Trigonal Sr2YFe3O9 from first principles

Sr2YFe3O9 was derived from Sr2LaFe3O9 (P-3m1) by replacing La by Y.

Method
We optimised the atoms and lattice with plane-wave r2SCAN in VASP, keeping the symmetry. We then ran the hybrid HSE06 (VASP) on the result. For comparison we relaxed it with PBEsol (VASP).

Computing times, on virtual CPUs of a shared Intel Xeon server
Method | k-points | One run
r2SCAN (VASP) | 7×7×5 | not given
r2SCAN (GPAW) | 7×7×5 | 9.5 min on 8 CPUs
PBEsol (VASP) | 7×7×5 | not given
TM (VASP) | 7×7×5 | not given
HSE12s (VASP) | 4×4×3 | not given
HSE06 (VASP) | 4×4×3 | not given
PBEsol+DMFT (w2dynamics) | 8×8×6 | not given
One run is the wall time to compute the 15-atom cell from scratch, at fixed geometry with those k-points, plus any analysis of its bands, orbitals and charges, which differs between methods. DMFT's k-points and times are for primitive cells, which can have fewer atoms, and one run covers its bands and all the iterations of its loop.

A machine-learned potential finds that this structure, once disturbed, distorts and gains at least 35 meV per atom. r2SCAN tends to overstate a metal's moments. The density of states is a broadened average over interpolated bands, and can be 20% or more from the value at the Fermi level itself. Bulk Sr2YFe3O9 was computed with parallel spins. At its relaxed geometry under PBEsol, the lower of two antiparallel starts ends about 235 meV per magnetic atom higher, and no other order was tried. That test may not hold for r2SCAN, which finds much larger moments.

Structure
data_Sr2YFe3O9
_symmetry_space_group_name_H-M 'P-3m1'
_symmetry_Int_Tables_number 164
_cell_length_a 5.41
_cell_length_b 5.41
_cell_length_c 6.589
_cell_angle_alpha 90
_cell_angle_beta 90
_cell_angle_gamma 120
loop_
_atom_site_label
_atom_site_fract_x
_atom_site_fract_y
_atom_site_fract_z
O1 0 0.5 0
O2 0.3244 0.1622 0.3222
Fe1 0 0 0.5
Fe2 0.6667 0.3333 0.1664
Sr1 0.3333 0.6667 0.334
Y1 0 0 0

Properties
Method | Formation energy (eV/atom) | Spin moment per atom (μB) | Volume per atom (Å³) | Density of states within 0.4 eV of E_F (states/eV per atom)
r2SCAN | −2.419 | 0.79 | 11.14 | 0.23
HSE06 | n/a | 0.87 | n/a | n/a
PBEsol | −2.226 | 0.63 | 10.71 | 0.34

It has no band gap in r2SCAN, and the states at the Fermi level are mainly Fe d. Dynamical mean-field theory (PBEsol+DMFT in w2dynamics; U = 7.2 eV and J = 0.82 eV on Fe d; a static U of 8 eV on O p) describes the paramagnet at 600 K. Such results depend on U and J, and some true Mott insulators stay metals. The paramagnet is a bad metal, in which d electrons of Fe scatter too strongly to form quasiparticles, so it has no mass enhancement. It has unscreened d moments of up to 4.0 μB.

Stability
At 0 K, the machine-learned potential CHGNet 0.3.0 finds it unstable, with imaginary vibration at the zone centre (down to 243i cm⁻¹).